Relaxed structures: Hf2N

Films of Hf2N were cut with (10-10) or (11-20) faces. Each has the bulk's composition, and bare surfaces. The in-plane lattice was held at the bulk's, and all atoms relaxed.

Hf2N (P-3m1), relaxed in r2SCAN+SOC:
{"group": "P-3m1", "cell": {"a": 3.222, "c": 5.159}, "sites": [["Hf", "2d", "1/3", "2/3", 0.2478], ["N", "1a", 0, 0, 0]]}

The (10-10) surface of Hf2N (P-3m1), 13.9 Å film, relaxed in r2SCAN+SOC:
15
Lattice="3.2219 0 0 0 5.1587 0 0 0 25.9616" pbc="T T F"
Hf 0 1.235 6.672
N 1.611 0.07 7.35
Hf 0 3.896 8.314
Hf 1.611 1.317 9.29
N 0 0.004 10.195
Hf 1.611 3.9 11.101
Hf 0 1.291 12.064
N 1.611 0 12.981
Hf 0 3.868 13.898
Hf 1.611 1.259 14.86
N 0 5.155 15.767
Hf 1.611 3.842 16.671
Hf 0 1.263 17.647
N 1.611 5.088 18.612
Hf 0 3.923 19.289

The (11-20) surface of Hf2N (P-3m1), 14.4 Å film, relaxed in r2SCAN:
27
Lattice="5.1622 0 0 0 5.5857 0 0 0 25.8286" pbc="T T F"
Hf 4.012 1.084 6.508
Hf 1.15 4.502 6.508
N 0 2.793 6.668
N 0 0 8.018
Hf 1.353 1.828 8.093
Hf 3.81 3.757 8.093
Hf 3.913 0.934 9.704
N 0 2.793 9.684
Hf 1.249 4.652 9.704
N 0 0 11.315
Hf 1.293 1.866 11.299
Hf 3.869 3.719 11.299
Hf 3.89 0.935 12.914
N 0 2.793 12.914
Hf 1.272 4.65 12.914
N 0 0 14.513
Hf 1.293 1.866 14.53
Hf 3.869 3.719 14.53
Hf 3.913 0.934 16.125
N 0 2.793 16.145
Hf 1.249 4.652 16.125
Hf 1.353 1.828 17.736
Hf 3.81 3.757 17.736
N 0 0 17.81
N 0 2.793 19.16
Hf 4.012 1.084 19.321
Hf 1.15 4.502 19.321

The (11-20) surface of Hf2N (P-3m1), 14.4 Å film, relaxed in PBEsol:
27
Lattice="5.124 0 0 0 5.555 0 0 0 25.8286" pbc="T T F"
Hf 3.981 1.063 6.554
Hf 1.143 4.492 6.554
N 0 2.777 6.681
N 0 0 8.061
Hf 1.328 1.822 8.12
Hf 3.796 3.733 8.12
Hf 3.893 0.929 9.715
N 0 2.777 9.702
Hf 1.231 4.626 9.715
N 0 0 11.322
Hf 1.276 1.854 11.313
Hf 3.848 3.7 11.313
Hf 3.869 0.926 12.914
N 0 2.777 12.914
Hf 1.255 4.629 12.914
N 0 0 14.506
Hf 1.276 1.854 14.515
Hf 3.848 3.7 14.515
Hf 3.893 0.929 16.114
N 0 2.777 16.127
Hf 1.231 4.626 16.114
Hf 1.328 1.822 17.708
Hf 3.796 3.733 17.708
N 0 0 17.767
N 0 2.777 19.147
Hf 3.981 1.063 19.275
Hf 1.143 4.492 19.275

The (11-20) surface of Hf2N (P-3m1), 14.4 Å film, relaxed in r2SCAN+SOC:
27
Lattice="5.1587 0 0 0 5.5804 0 0 0 25.8286" pbc="T T F"
Hf 4.008 1.082 6.513
Hf 1.15 4.498 6.513
N 0 2.79 6.674
N 0 0 8.023
Hf 1.351 1.827 8.097
Hf 3.807 3.754 8.097
Hf 3.91 0.933 9.706
N 0 2.79 9.687
Hf 1.249 4.647 9.706
N 0 0 11.317
Hf 1.292 1.864 11.3
Hf 3.867 3.716 11.3
Hf 3.887 0.934 12.914
N 0 2.79 12.914
Hf 1.272 4.646 12.914
N 0 0 14.512
Hf 1.292 1.864 14.529
Hf 3.867 3.716 14.529
Hf 3.91 0.933 16.122
N 0 2.79 16.141
Hf 1.249 4.647 16.122
Hf 1.351 1.827 17.732
Hf 3.807 3.754 17.732
N 0 0 17.806
N 0 2.79 19.155
Hf 4.008 1.082 19.315
Hf 1.15 4.498 19.315
